Relaxed structures: NiCO5

Sheets with different numbers of (001) layers were taken from layered NiCO5, stacked as in the bulk. Indices refer to the conventional cell of the ordered crystal (P1). Each sheet stands free in vacuum, and its atoms and in-plane lattice relaxed.

NiCO5 (P1), spin-polarized, relaxed in rVV10:
7
Lattice="3.1633 0.056 -0.0586 0.3284 4.4582 -0.1474 0.8675 0.9043 5.515" pbc="T T T"
C 2.07 2.065 0.273
O 1.858 3.354 0.288
O 2.828 1.496 1.117
O 0.774 3.644 2.96
O 1.344 4.694 3.342
O 2.495 2.222 4.778
Ni 0.857 0.874 5.249

A sheet of NiCO5 (P1), 1 layer, spin-polarized, relaxed in r2SCAN+rVV10:
7
Lattice="3.0922 0.024 0 -0.3661 4.4054 0 0 0 16.6819" pbc="T T F"
O 0.336 1.395 6.515
C 1.057 2.003 7.34
O 1.241 3.282 7.298
Ni -0.355 4.401 7.936
O 1.505 1.306 8.37
O 2.584 3.839 9.761
O -0.04 2.77 10.204

A sheet of NiCO5 (P1), 1 layer, spin-polarized, relaxed in rVV10:
7
Lattice="3.1663 -0.0114 0 -0.4256 4.4476 0 0 0 16.6819" pbc="T T F"
O 0.318 1.397 6.507
C 1.06 2.009 7.332
O 1.261 3.298 7.272
Ni -0.408 4.424 7.976
O 1.494 1.301 8.378
O 2.584 3.849 9.759
O -0.047 2.81 10.201

A sheet of NiCO5 (P1), 2 layers, spin-polarized, relaxed in r2SCAN+rVV10:
14
Lattice="3.0921 0.025 0 -0.3647 4.4076 0 0 0 22.2375" pbc="T T F"
O 0.347 1.408 6.5
C 1.069 2.013 7.326
O 1.252 3.293 7.285
Ni 0.023 0.004 7.921
O 1.517 1.314 8.354
O 2.583 3.835 9.737
O 0.012 2.79 10.179
O 1.09 0.684 12.079
C 1.804 1.292 12.913
O 1.978 2.572 12.88
Ni 0.388 3.69 13.511
O 2.253 0.595 13.94
O 0.239 3.111 15.34
O 0.691 2.054 15.775

A sheet of NiCO5 (P1), 2 layers, spin-polarized, relaxed in rVV10:
14
Lattice="3.1677 -0.0106 0 -0.4247 4.4492 0 0 0 22.2375" pbc="T T F"
O 0.326 1.381 6.5
C 1.071 1.993 7.324
O 1.272 3.281 7.26
Ni -0.399 4.41 7.966
O 1.505 1.283 8.369
O 2.579 3.813 9.733
O 0.01 2.805 10.171
O 1.097 0.699 12.071
C 1.832 1.31 12.903
O 2.023 2.601 12.854
Ni 0.363 3.724 13.544
O 2.271 0.6 13.945
O 0.191 3.163 15.329
O 0.722 2.11 15.769
